Relaxed structures from a DFT study of interstitial B in AlN (P63mc)

They can include metastable forms and reference structures, such as a clean host or a free molecule. Learned potentials proposed many of the starting structures, and made any amorphous part.

A periodic cell (Al32BN32, charge +2, atomic moments summing to 0.5 μB), relaxed in r2SCAN:
65
Lattice="7.7677 2.6908 -4.9791 -1.5535 8.0724 -4.9791 7.7677 2.6908 4.9791" pbc="T T T"
N 4.845 9.994 -8.054
N 7.545 9.994 -8.055
Al 3.092 8.982 -7.452
Al 6.196 8.818 -7.317
N 3.116 9 -5.577
N 9.282 8.991 -5.566
N 4.627 6.294 -5.548
N 7.741 6.265 -5.536
N 6.201 8.956 -5.489
N 10.875 11.687 -5.535
Al 7.754 4.443 -5.069
Al 12.457 12.591 -5.068
Al 3.079 7.201 -4.969
Al 9.29 7.18 -4.967
Al 10.855 9.887 -4.966
Al 6.185 7.14 -4.935
Al 4.642 9.874 -4.927
Al 7.756 9.874 -4.926
B 7.748 2.701 -3.431
N 7.749 4.262 -3.074
N 1.486 4.526 -3.066
N 4.594 4.523 -3.067
N 10.89 4.517 -3.067
N 6.19 7.129 -3.059
N 3.037 7.208 -3.064
N 9.293 7.164 -3.064
N 12.395 7.192 -3.059
N 13.959 9.838 -3.067
N 7.759 9.874 -3.051
N 10.866 9.896 -3.061
N 4.657 9.872 -3.049
Al -0.022 3.569 -2.461
Al 3.048 3.622 -2.465
Al 1.522 6.295 -2.468
Al 4.599 6.311 -2.463
Al 7.748 6.287 -2.474
Al 10.865 6.307 -2.459
Al 6.209 8.948 -2.501
Al 3.112 8.992 -2.461
Al 9.305 8.974 -2.462
Al 12.397 8.961 -2.462
Al 6.047 3.684 -2.345
Al 9.444 3.678 -2.34
N 1.582 0.926 -0.621
N 3.08 3.612 -0.575
N 4.626 6.287 -0.574
N 7.744 6.256 -0.598
N 10.839 6.295 -0.567
N 13.926 6.312 -0.62
N 6.201 8.93 -0.621
N 9.288 8.99 -0.556
N 6.178 3.608 -0.516
N 9.324 3.606 -0.511
Al 7.71 9.899 -0.091
Al 3.104 1.822 -0.003
Al 4.604 4.516 0.047
Al 10.891 4.523 0.042
Al 6.187 7.163 -0.003
Al 9.284 7.188 0.007
Al 12.388 7.193 0.001
Al 7.751 4.497 0.052
N 7.762 4.486 1.928
N 10.902 4.525 1.92
Al 6.186 3.607 2.478
Al 9.335 3.607 2.478

A periodic cell (Al32BN32, charge -2, atomic moments summing to 0.5 μB), relaxed in r2SCAN:
65
Lattice="7.7677 2.6908 -4.9791 -1.5535 8.0724 -4.9791 7.7677 2.6908 4.9791" pbc="T T T"
N 4.589 9.822 -8.025
N 7.776 9.824 -8.031
Al 3.056 8.963 -7.435
Al 6.174 8.984 -7.449
N 7.694 6.272 -5.624
N 9.289 8.933 -5.556
N 6.173 8.951 -5.554
N 4.615 6.249 -5.539
N 3.046 8.931 -5.55
N 10.878 11.611 -5.511
Al 7.668 4.439 -5.055
Al 6.178 7.144 -4.968
Al 7.74 9.833 -4.957
Al 9.231 7.115 -4.893
Al -0.044 7.187 -4.942
Al 3.079 7.161 -4.923
Al 4.596 9.806 -4.938
Al 10.839 9.823 -4.943
Al 12.4 12.573 -4.941
N 8.889 5.13 -3.256
N 4.554 4.418 -3.073
B 7.633 4.403 -3.056
N 1.504 4.457 -3.07
N 6.192 7.197 -3.063
N 12.298 7.151 -3.056
N 4.694 9.811 -3.067
N 7.731 9.896 -3.068
N 10.858 9.898 -3.054
N 13.908 9.864 -3.063
N 11.107 4.34 -3.038
N 3.135 7.097 -3.033
N 9.298 7.441 -3.04
Al 1.552 6.23 -2.462
Al 4.692 6.196 -2.473
Al 10.647 6.155 -2.534
Al 12.36 8.933 -2.464
Al 6.221 8.976 -2.46
Al 6.087 3.523 -2.391
Al 9.468 3.541 -2.428
Al 3.025 3.554 -2.449
Al 7.8 6.417 -2.428
Al 3.224 8.875 -2.417
Al 9.302 9.104 -2.421
N 13.87 6.219 -0.712
N 1.504 0.858 -0.644
N 3.021 3.552 -0.552
N 4.632 6.235 -0.567
N 10.797 6.24 -0.598
N 6.184 8.96 -0.555
N 6.067 3.51 -0.476
N 9.332 3.548 -0.545
N 7.73 6.319 -0.544
N 9.289 8.99 -0.529
Al 7.691 4.451 -0.151
Al 10.863 4.466 0.017
Al 12.376 7.119 -0.016
Al 6.161 7.166 0.033
Al 9.292 7.175 0.02
Al 3.013 1.759 0.087
Al 4.554 4.447 0.059
N 7.687 4.479 1.83
N 10.829 4.472 1.914
Al 6.116 3.554 2.405
Al 9.243 3.606 2.455
Al 7.699 6.261 2.455
